Relaxed structures: Bi2MnFeO6

Biaxial strain was applied to Bi2MnFeO6 in the (0001) plane. Positive strain is tensile. The atoms and the rest of the lattice relaxed, so that the only stress is the imposed one.

Bi2MnFeO6 (R3), -3% biaxial strain in the (0001) plane, spin-polarized, relaxed in PBEsol (VASP):
{"group": "R3", "cell": {"a": 5.327, "c": 13.934}, "sites": [["Bi", "3a", 0, 0, 0.0073], ["Bi", "3a", 0, 0, 0.5062], ["Fe", "3a", 0, 0, 0.2842], ["Mn", "3a", 0, 0, 0.7877], ["O", "9b", 0.0035, 0.4443, 0.0458], ["O", "9b", 0.0168, 0.5662, 0.5411]]}

Bi2MnFeO6 (R3), -1.5% biaxial strain in the (0001) plane, spin-polarized, relaxed in PBEsol (VASP):
{"group": "R3", "cell": {"a": 5.409, "c": 13.678}, "sites": [["Bi", "3a", 0, 0, 0.4929], ["Bi", "3a", 0, 0, 0.9911], ["Fe", "3a", 0, 0, 0.7172], ["Mn", "3a", 0, 0, 0.2129], ["O", "9b", 0.1072, 0.3369, 0.2878], ["O", "9b", 0.1143, 0.7616, 0.7921]]}

Bi2MnFeO6 (R3), +1.5% biaxial strain in the (0001) plane, spin-polarized, relaxed in PBEsol (VASP):
{"group": "R3", "cell": {"a": 5.574, "c": 13.161}, "sites": [["Bi", "3a", 0, 0, 0.4912], ["Bi", "3a", 0, 0, 0.9869], ["Fe", "3a", 0, 0, 0.7204], ["Mn", "3a", 0, 0, 0.2142], ["O", "9b", 0.0996, 0.3356, 0.2889], ["O", "9b", 0.1092, 0.7514, 0.7915]]}

Bi2MnFeO6 (R3), +3% biaxial strain in the (0001) plane, spin-polarized, relaxed in PBEsol (VASP):
{"group": "R3", "cell": {"a": 5.656, "c": 12.916}, "sites": [["Bi", "3a", 0, 0, 0.4903], ["Bi", "3a", 0, 0, 0.9847], ["Fe", "3a", 0, 0, 0.7219], ["Mn", "3a", 0, 0, 0.2149], ["O", "9b", 0.0954, 0.3339, 0.2896], ["O", "9b", 0.1068, 0.7463, 0.7911]]}

Bi2MnFeO6 (R3), +3% biaxial strain in the (0001) plane, other dimensions held, spin-polarized, relaxed in PBEsol (VASP):
{"group": "R3", "cell": {"a": 5.656, "c": 13.419}, "sites": [["Bi", "3a", 0, 0, 0.4975], ["Bi", "3a", 0, 0, 0.9918], ["Fe", "3a", 0, 0, 0.7217], ["Mn", "3a", 0, 0, 0.2133], ["O", "9b", 0.102, 0.3362, 0.2866], ["O", "9b", 0.1133, 0.7532, 0.7899]]}
